Relaxed structures: InSbTe3

A uniaxial stress strained InSbTe3 along [11-20]. Positive strain is tensile. The atoms and the rest of the lattice relaxed, so that the only stress is the imposed one.

InSbTe3 (R3m), -1% uniaxial strain along [11-20], relaxed in PBE+D3(BJ) (VASP):
{"group": "Cm", "cell": {"a": 7.424, "b": 4.234, "c": 10.083, "beta": 104.41}, "sites": [["In", "2a", 0.4009, 0, 0.2009], ["Sb", "2a", 0.1013, 0.5, 0.8036], ["Te", "2a", 0.0013, 0, 0.007], ["Te", "2a", 0.21, 0, 0.6288], ["Te", "2a", 0.2865, 0.5, 0.3598]]}

InSbTe3 (R3m), +1% uniaxial strain along [11-20], relaxed in PBE+D3(BJ) (VASP):
{"group": "Cm", "cell": {"a": 7.391, "b": 4.319, "c": 9.972, "beta": 104.11}, "sites": [["In", "2a", 0.3998, 0, 0.2013], ["Sb", "2a", 0.101, 0.5, 0.8032], ["Te", "2a", 0.0033, 0, 0.0068], ["Te", "2a", 0.2092, 0, 0.6287], ["Te", "2a", 0.2867, 0.5, 0.36]]}

InSbTe3 (R3m), +2% uniaxial strain along [11-20], relaxed in PBE+D3(BJ) (VASP):
{"group": "Cm", "cell": {"a": 7.375, "b": 4.362, "c": 9.919, "beta": 104.03}, "sites": [["In", "2a", 0.1008, 0.5, 0.7984], ["Sb", "2a", 0.3993, 0, 0.1971], ["Te", "2a", 0.2131, 0, 0.6397], ["Te", "2a", 0.2914, 0.5, 0.3715], ["Te", "2a", 0.4954, 0.5, 0.9933]]}

InSbTe3 (R3m), +2% uniaxial strain along [11-20], other dimensions held, relaxed in PBE+D3(BJ) (VASP):
{"group": "Cm", "cell": {"a": 7.407, "b": 4.362, "c": 10.031, "beta": 104.25}, "sites": [["In", "2a", 0.101, 0.5, 0.7991], ["Sb", "2a", 0.3996, 0, 0.1959], ["Te", "2a", 0.2135, 0, 0.6427], ["Te", "2a", 0.2911, 0.5, 0.3686], ["Te", "2a", 0.4949, 0.5, 0.9937]]}
